Relaxed structures: Mo2S3Te

In a sheet of Mo2S3Te, one Mo atom in 12 (next to 4 S and 2 Te) was replaced by V, W or Re. All runs used one cell of 36 atoms, in which the atoms and the in-plane lattice relaxed.

A sheet of Mo2S3Te, relaxed in r2SCAN:
36
Lattice="11.2745 0 0 -5.6372 9.8223 0 0 0 16.5344" pbc="T T F"
Te 3.73 0 6.534
Te 9.367 0 6.534
Te 3.73 3.274 6.534
Te 9.367 3.274 6.534
Te -1.907 6.548 6.534
Te 3.73 6.548 6.534
S 0.915 1.637 6.943
S 6.552 1.637 6.943
S 0.915 4.911 6.943
S 6.552 4.911 6.943
S 0.915 8.185 6.943
S 6.552 8.185 6.943
Mo 1.82 0 8.461
Mo 7.458 0 8.461
Mo -0.929 1.637 8.464
Mo 4.708 1.637 8.464
Mo 1.82 3.274 8.461
Mo 7.458 3.274 8.461
Mo -0.929 4.911 8.464
Mo 4.708 4.911 8.464
Mo 1.82 6.548 8.461
Mo 7.458 6.548 8.461
Mo -0.929 8.185 8.464
Mo 4.708 8.185 8.464
S 3.731 0 9.941
S 9.368 0 9.941
S 3.731 3.274 9.941
S 9.368 3.274 9.941
S -1.906 6.548 9.941
S 3.731 6.548 9.941
S 0.924 1.637 10.012
S 6.561 1.637 10.012
S 0.924 4.911 10.012
S 6.561 4.911 10.012
S 0.924 8.185 10.012
S 6.561 8.185 10.012

V substituting for Mo (next to 4 S and 2 Te) in a sheet of Mo2S3Te, 1 in 12, spin-polarized, relaxed in r2SCAN:
36
Lattice="11.3046 0 0 -5.6523 9.8476 0 0 0 16.5344" pbc="T T F"
Te 9.391 0.003 6.535
Te 9.391 3.28 6.535
Te -1.917 6.57 6.534
Te 3.735 6.56 6.534
Te 3.754 0.018 6.571
Te 3.754 3.264 6.571
S 0.914 4.932 6.943
S 6.567 8.198 6.943
S 0.924 1.641 6.952
S 6.542 1.641 6.986
S 6.568 4.918 6.951
S 0.916 8.212 6.951
Mo -0.924 1.641 8.463
V 4.741 1.641 8.488
Mo 1.808 3.299 8.466
Mo 7.488 3.286 8.47
Mo -0.934 4.924 8.459
Mo 4.722 4.94 8.47
Mo 1.821 6.571 8.462
Mo 7.473 6.559 8.462
Mo -0.93 8.19 8.47
Mo 4.718 8.206 8.459
Mo -3.844 9.831 8.466
Mo 1.836 9.844 8.47
S 3.755 0.021 9.874
S 9.403 0 9.935
S 3.755 3.261 9.874
S 9.403 3.282 9.935
S -1.917 6.556 9.934
S 3.736 6.575 9.934
S 0.931 1.641 10.009
S 6.562 1.641 9.98
S 0.917 4.936 10.008
S 6.579 4.92 10.015
S 0.926 8.21 10.015
S 6.569 8.194 10.008

V substituting for Mo (next to 4 S and 2 Te) in a sheet of Mo2S3Te, 1 in 12, spin-polarized, relaxed in PBEsol:
36
Lattice="11.1238 0 0 -5.5619 9.6933 0 0 0 16.5344" pbc="T T F"
Te 9.238 0.002 6.527
Te 9.238 3.229 6.527
Te -1.881 6.471 6.529
Te 3.681 6.453 6.529
Te 3.698 0.026 6.559
Te 3.698 3.205 6.559
S 0.9 1.616 6.935
S 0.903 4.847 6.933
S 6.466 4.843 6.94
S 0.904 8.082 6.94
S 6.465 8.077 6.933
S 6.428 1.616 6.978
Mo 1.785 -0.001 8.462
Mo -0.919 1.616 8.465
V 4.65 1.616 8.491
Mo 1.785 3.232 8.462
Mo 7.369 3.234 8.468
Mo -0.919 4.845 8.463
Mo 4.645 4.854 8.474
Mo 1.796 6.464 8.461
Mo 7.358 6.461 8.461
Mo -0.917 8.07 8.474
Mo 4.642 8.079 8.463
Mo 1.807 9.691 8.468
S 3.699 0.03 9.898
S 9.25 0 9.949
S 3.699 3.201 9.898
S 9.25 3.231 9.949
S -1.882 6.457 9.946
S 3.68 6.467 9.946
S 0.907 1.616 10.015
S 6.438 1.616 9.983
S 0.908 4.85 10.01
S 6.478 4.846 10.016
S 0.916 8.079 10.016
S 6.47 8.075 10.01

W substituting for Mo (next to 4 S and 2 Te) in a sheet of Mo2S3Te, 1 in 12, relaxed in r2SCAN:
36
Lattice="11.2739 0 0 -5.637 9.825 0 0 0 16.5344" pbc="T T F"
Te 9.365 -0.001 6.534
Te 3.728 3.279 6.534
Te 9.365 3.276 6.534
Te -1.904 6.549 6.535
Te 3.733 6.551 6.535
Te -1.909 9.821 6.534
S 0.91 1.638 6.941
S 6.547 1.638 6.945
S 0.914 4.91 6.943
S 6.555 4.918 6.941
S 0.918 8.182 6.941
S 6.551 8.19 6.943
Mo 1.816 0.003 8.459
Mo -0.933 1.638 8.464
W 4.708 1.638 8.472
Mo 1.816 3.272 8.459
Mo 7.457 3.281 8.46
Mo -0.929 4.912 8.465
Mo 4.714 4.916 8.462
Mo 1.822 6.546 8.461
Mo 7.459 6.554 8.461
Mo -0.923 8.184 8.462
Mo 4.708 8.188 8.465
Mo 1.82 9.819 8.46
S 3.734 0.005 9.94
S 9.365 0 9.942
S 3.734 3.27 9.94
S 9.365 3.276 9.942
S 3.733 6.548 9.942
S -1.904 6.552 9.942
S 0.919 1.638 10.012
S 6.555 1.638 10.013
S 0.925 4.909 10.012
S 6.563 4.918 10.012
S 0.926 8.182 10.012
S 6.562 8.191 10.012

W substituting for Mo (next to 4 S and 2 Te) in a sheet of Mo2S3Te, 1 in 12, relaxed in PBEsol:
36
Lattice="11.1 0 0 -5.55 9.6867 0 0 0 16.5344" pbc="T T F"
Te 9.223 0 6.529
Te 3.671 3.235 6.527
Te 9.223 3.229 6.529
Te -1.874 6.456 6.529
Te 3.676 6.459 6.529
Te -1.879 9.681 6.527
S 0.896 1.614 6.932
S 6.448 1.614 6.934
S 0.899 4.842 6.932
S 6.452 4.847 6.932
S 0.902 8.069 6.932
S 6.449 8.074 6.932
Mo 1.791 0.002 8.457
Mo -0.921 1.614 8.469
W 4.632 1.614 8.476
Mo 1.791 3.227 8.457
Mo 7.345 3.234 8.459
Mo -0.918 4.842 8.469
Mo 4.636 4.847 8.466
Mo 1.796 6.455 8.459
Mo 7.346 6.461 8.459
Mo -0.914 8.069 8.466
Mo 4.632 8.073 8.469
Mo 1.795 9.682 8.459
S 3.673 0 9.954
S 9.221 -0.001 9.954
S 0.907 1.614 10.013
S 6.46 1.614 10.016
S 3.673 3.229 9.954
S 9.221 3.229 9.954
S 0.911 4.841 10.014
S 6.462 4.847 10.014
S -1.876 6.459 9.953
S 3.674 6.457 9.953
S 0.912 8.068 10.014
S 6.461 8.074 10.014

Re substituting for Mo (next to 4 S and 2 Te) in a sheet of Mo2S3Te, 1 in 12, relaxed in r2SCAN:
36
Lattice="11.3184 0 0 -5.6592 9.8331 0 0 0 16.5344" pbc="T T F"
Te 9.398 3.282 6.542
Te 3.742 6.547 6.54
Te -1.917 6.564 6.54
Te 3.739 9.828 6.542
Te 3.75 0.012 6.566
Te 3.75 3.266 6.566
S 0.91 1.639 6.94
S 0.917 4.916 6.942
S 6.58 4.922 6.945
S 0.921 8.189 6.945
S 6.576 8.195 6.942
S 6.571 1.639 6.957
Mo 1.804 0.002 8.461
Mo -0.93 1.639 8.462
Re 4.762 1.639 8.471
Mo 1.804 3.276 8.461
Mo 7.474 3.282 8.463
Mo -0.918 4.922 8.463
Mo 4.746 4.913 8.469
Mo 1.818 6.549 8.46
Mo 7.477 6.562 8.46
Mo -0.913 8.197 8.469
Mo 4.741 8.189 8.463
Mo 1.815 9.829 8.463
S 3.753 0.028 9.911
S 3.753 3.25 9.911
S 9.401 3.281 9.927
S 3.746 6.549 9.929
S -1.913 6.562 9.929
S 3.742 9.83 9.927
S 0.916 1.639 10.011
S 6.576 1.639 10.004
S 0.928 4.915 10.011
S 6.592 4.922 10.014
S 0.933 8.189 10.014
S 6.588 8.196 10.011

Re substituting for Mo (next to 4 S and 2 Te) in a sheet of Mo2S3Te, 1 in 12, relaxed in PBEsol:
36
Lattice="11.1214 0 0 -5.5607 9.6635 0 0 0 16.5344" pbc="T T F"
Te 3.685 0.01 6.548
Te 3.685 3.211 6.548
Te 9.234 3.226 6.528
Te 3.678 6.432 6.527
Te -1.882 6.453 6.527
Te 3.673 9.659 6.528
S 0.888 1.611 6.928
S 6.458 1.611 6.93
S 0.904 4.83 6.921
S 6.46 4.836 6.929
S 0.9 8.049 6.929
S 6.465 8.054 6.921
Mo 1.773 0.002 8.461
Mo 7.345 -0.001 8.461
Mo -0.924 1.611 8.466
Re 4.693 1.611 8.485
Mo 1.773 3.219 8.461
Mo 7.345 3.222 8.461
Mo -0.897 4.836 8.47
Mo 4.656 4.825 8.474
Mo 1.788 6.436 8.459
Mo 7.348 6.449 8.459
Mo 4.664 8.048 8.47
Mo -0.905 8.059 8.474
S 3.683 0.028 9.932
S 3.683 3.193 9.932
S 9.236 3.228 9.945
S -1.881 6.447 9.946
S 3.68 6.437 9.946
S 3.675 9.657 9.945
S 0.896 1.611 10.016
S 6.476 1.611 10.022
S 0.916 4.83 10.023
S 6.477 4.836 10.019
S 0.917 8.049 10.019
S 6.476 8.054 10.023
